Relaxed structures: Zr3Co2In3

In Zr3Co2In3, every In atom was replaced by Ga or Sn. Each began in the structure of Zr3Co2In3, and the atoms and the lattice relaxed within its symmetry.

Zr3Co2In3 (P-62m), relaxed in PBEsol (VASP):
{"group": "P-62m", "cell": {"a": 7.186, "c": 3.282}, "sites": [["Co", "2d", "1/3", "2/3", 0.5], ["In", "3g", 0, 0.2354, 0.5], ["Zr", "3f", 0, 0.5746, 0]]}

Zr3Co2Sn3 (P-62m), relaxed in PBEsol (VASP):
{"group": "P-62m", "cell": {"a": 7.151, "c": 3.348}, "sites": [["Co", "2d", "1/3", "2/3", 0.5], ["Sn", "3g", 0, 0.2531, 0.5], ["Zr", "3f", 0, 0.5947, 0]]}
